Relaxed structures: Fe4O3F5

A uniaxial stress strained Fe4O3F5 along [010]. Positive strain is tensile. Indices refer to the conventional cell of the ordered crystal (Amm2). The atoms and the rest of the lattice relaxed, so that the only stress is the imposed one.

Fe4O3F5 (Amm2), -0.75% uniaxial strain along [010], spin-polarized, relaxed in PBE (Quantum ESPRESSO):
{"group": "Amm2", "cell": {"a": 6.07, "b": 7.036, "c": 6.387}, "sites": [["F", "2b", 0.5, 0, 0.2855], ["F", "8f", 0.2549, 0.2033, 0.0012], ["Fe", "2a", 0, 0, 0.0113], ["Fe", "2b", 0.5, 0, 0.9686], ["Fe", "4c", 0.235, 0, 0.5127], ["O", "2a", 0, 0, 0.304], ["O", "2a", 0, 0, 0.7158], ["O", "2b", 0.5, 0, 0.6847]]}

Fe4O3F5 (Amm2), -1.5% uniaxial strain along [010], spin-polarized, relaxed in PBE (Quantum ESPRESSO):
{"group": "Amm2", "cell": {"a": 6.09, "b": 6.983, "c": 6.386}, "sites": [["F", "2b", 0.5, 0, 0.2853], ["F", "8f", 0.2549, 0.2032, 0.0011], ["Fe", "2a", 0, 0, 0.0115], ["Fe", "2b", 0.5, 0, 0.9683], ["Fe", "4c", 0.2348, 0, 0.513], ["O", "2a", 0, 0, 0.3042], ["O", "2a", 0, 0, 0.7159], ["O", "2b", 0.5, 0, 0.6844]]}

Fe4O3F5 (Amm2), -2.25% uniaxial strain along [010], spin-polarized, relaxed in PBE (Quantum ESPRESSO):
{"group": "Amm2", "cell": {"a": 6.112, "b": 6.929, "c": 6.385}, "sites": [["F", "2b", 0.5, 0, 0.2852], ["F", "8f", 0.2549, 0.203, 0.001], ["Fe", "2a", 0, 0, 0.0117], ["Fe", "2b", 0.5, 0, 0.9681], ["Fe", "4c", 0.2346, 0, 0.5133], ["O", "2a", 0, 0, 0.3044], ["O", "2a", 0, 0, 0.7159], ["O", "2b", 0.5, 0, 0.6842]]}

Fe4O3F5 (Amm2), -2.25% uniaxial strain along [010], other dimensions held, spin-polarized, relaxed in PBE (Quantum ESPRESSO):
{"group": "Amm2", "cell": {"a": 6.047, "b": 6.929, "c": 6.388}, "sites": [["F", "2b", 0.5, 0, 0.2854], ["F", "8f", 0.255, 0.2038, 0.0012], ["Fe", "2a", 0, 0, 0.0114], ["Fe", "2b", 0.5, 0, 0.9683], ["Fe", "4c", 0.2349, 0, 0.5127], ["O", "2a", 0, 0, 0.3035], ["O", "2a", 0, 0, 0.7163], ["O", "2b", 0.5, 0, 0.685]]}
